Relaxed structures: NbV2C2

One point defect at a time was put into NbV2C2: C vacancy; V vacancy. The perfect cell has 35 atoms. Its lattice was held, and the atoms relaxed.

A neutral C vacancy in NbV2C2 (R-3m), 35-atom cell, relaxed in r2SCAN:
{"group": "R3", "cell": {"a": 7.996, "c": 21.097}, "sites": [["C", "3a", 0, 0, 0.8866], ["C", "9b", 0.0478, 0.2393, 0.3518], ["C", "9b", 0.0479, 0.2389, 0.5525], ["C", "9b", 0.1395, 0.7111, 0.8871], ["C", "9b", 0.1429, 0.717, 0.685], ["Nb", "3a", 0, 0, 0.2862], ["Nb", "9b", 0.0457, 0.2383, 0.953], ["Nb", "9b", 0.1412, 0.7148, 0.2838], ["V", "3a", 0, 0, 0.0662], ["V", "3a", 0, 0, 0.5059], ["V", "9b", 0.0425, 0.2357, 0.1711], ["V", "9b", 0.0494, 0.2487, 0.7355], ["V", "9b", 0.136, 0.7078, 0.0655], ["V", "9b", 0.144, 0.7141, 0.5047]]}

A neutral C vacancy in NbV2C2 (R-3m), 35-atom cell, relaxed in PBEsol:
{"group": "R3", "cell": {"a": 7.948, "c": 20.933}, "sites": [["C", "3a", 0, 0, 0.1133], ["C", "9b", 0.0446, 0.8065, 0.7795], ["C", "9b", 0.05, 0.8094, 0.9819], ["C", "9b", 0.1419, 0.4273, 0.315], ["C", "9b", 0.1425, 0.428, 0.1139], ["Nb", "3a", 0, 0, 0.7137], ["Nb", "9b", 0.0482, 0.8077, 0.3829], ["Nb", "9b", 0.141, 0.4283, 0.7137], ["V", "3a", 0, 0, 0.4942], ["V", "3a", 0, 0, 0.9337], ["V", "9b", 0.0425, 0.8037, 0.601], ["V", "9b", 0.0474, 0.8105, 0.162], ["V", "9b", 0.1356, 0.4198, 0.9313], ["V", "9b", 0.1406, 0.4309, 0.4956]]}

A neutral V vacancy in NbV2C2 (R-3m), 35-atom cell, relaxed in r2SCAN:
{"group": "R3", "cell": {"a": 7.996, "c": 21.097}, "sites": [["C", "3a", 0, 0, 0.029], ["C", "3a", 0, 0, 0.8266], ["C", "9b", 0.0476, 0.2372, 0.4954], ["C", "9b", 0.0478, 0.2427, 0.6958], ["C", "9b", 0.1409, 0.7124, 0.0288], ["C", "9b", 0.1435, 0.7163, 0.8282], ["Nb", "3a", 0, 0, 0.4293], ["Nb", "9b", 0.0522, 0.2387, 0.0964], ["Nb", "9b", 0.1456, 0.7141, 0.4265], ["V", "3a", 0, 0, 0.2093], ["V", "9b", 0.0425, 0.2354, 0.8753], ["V", "9b", 0.0463, 0.2397, 0.3155], ["V", "9b", 0.1329, 0.7146, 0.2084], ["V", "9b", 0.1473, 0.7216, 0.6489]]}

A neutral V vacancy in NbV2C2 (R-3m), 35-atom cell, relaxed in PBEsol:
{"group": "R3", "cell": {"a": 7.948, "c": 20.933}, "sites": [["C", "3a", 0, 0, 0.1735], ["C", "3a", 0, 0, 0.9707], ["C", "9b", 0.0463, 0.808, 0.6377], ["C", "9b", 0.0489, 0.8095, 0.8385], ["C", "9b", 0.1402, 0.4259, 0.9713], ["C", "9b", 0.1435, 0.4291, 0.1715], ["Nb", "3a", 0, 0, 0.571], ["Nb", "9b", 0.0477, 0.8118, 0.2398], ["Nb", "9b", 0.1461, 0.4281, 0.5702], ["V", "3a", 0, 0, 0.7907], ["V", "9b", 0.0474, 0.8017, 0.458], ["V", "9b", 0.054, 0.8139, 0.0178], ["V", "9b", 0.1392, 0.4271, 0.3512], ["V", "9b", 0.1415, 0.431, 0.7912]]}
